PdTa2O6 (P-421m)

This crystal was modelled from NiTa2O6 (P42/mnm) by replacing Ni by Pd, then rearranging the Pd and Ta atoms into a pattern of space group P-421m.

How was it computed?
We optimised the atoms and lattice with plane-wave r2SCAN in VASP, keeping the symmetry. We then ran the hybrid HSE06 (VASP) on the result. For comparison we relaxed it with PBEsol (VASP).

Computing times, on virtual CPUs of a shared Intel Xeon server
Method | k-points | One run
r2SCAN (VASP) | 7×7×4 | not given
PBEsol (VASP) | 7×7×4 | not given
HSE06 (VASP) | 4×4×2 | not given
PBEsol+DMFT (w2dynamics) | 8×8×4 | 18 min on 8 CPUs
One run is the wall time to compute the 18-atom cell from scratch, at fixed geometry with those k-points, plus any analysis of its bands, orbitals and charges, which differs between methods. DMFT's k-points and times are for primitive cells, which can have fewer atoms, and one run covers its bands and all the iterations of its loop.

A machine-learned potential finds that this structure, once disturbed, distorts and gains at least 35 meV per atom. Optical values are for the mean permittivity over polarisations, from direct transitions, broadened by 0.1 eV or more, and lack excitons, local fields and phonons. They have a k-mesh of their own, which can leave them a few per cent off. For HSE06 they come from the transitions of r2SCAN, all moved by the difference between the direct gaps, which can jump by a few tenths of an eV where that gap changes its k-point or its bands. The onset of absorption is not the band gap. In tests on known crystals, it was typically 23% too low in PBEsol and 8% too low in r2SCAN, but 9% too high with the hybrid HSE06.

What does the calculation predict?
Property | Method and value
Band gap (eV) | r2SCAN gives 0.12, HSE06 gives 1.67, PBEsol gives 0.00
Formation energy (eV/atom) | r2SCAN gives −2.409, PBEsol gives −2.232
Volume per atom (Å³) | r2SCAN gives 12.08, PBEsol gives 11.88
Onset of strong absorption (10 per μm), in eV | HSE06 gives 1.70

The r2SCAN gap is so narrow that the bands may be crossed or inverted. Dynamical mean-field theory (PBEsol+DMFT in w2dynamics; U = 5.2 eV and J = 0.7 eV on Pd d; a static U of 8 eV on O p) describes the paramagnet at 600 K. Such results depend on U and J, and a gap is typically 0.6 eV off. The paramagnet is an insulator, whose states are 54% Pd d just below the gap and 32% just above. It has a gap of about 1.7 eV and unscreened d moments of up to 1.6 μB.

What is known of its stability?
At 0 K, the machine-learned potential SevenNet-0 finds it unstable against strain. In r2SCAN another ordering, of space group P42/mnm, lies 2 meV/atom lower.

Where are the atoms?
data_PdTa2O6
_symmetry_space_group_name_H-M 'P-421m'
_symmetry_Int_Tables_number 113
_cell_length_a 4.751
_cell_length_b 4.751
_cell_length_c 9.633
_cell_angle_alpha 90
_cell_angle_beta 90
_cell_angle_gamma 90
loop_
_atom_site_label
_atom_site_fract_x
_atom_site_fract_y
_atom_site_fract_z
O1 0.2927 0.2073 0.3927
O2 0.302 0.198 0.0783
O3 0.2147 0.7147 0.2144
Pd1 0 0.5 0.4014
Ta1 0 0.5 0.0823
Ta2 0.5 0 0.2635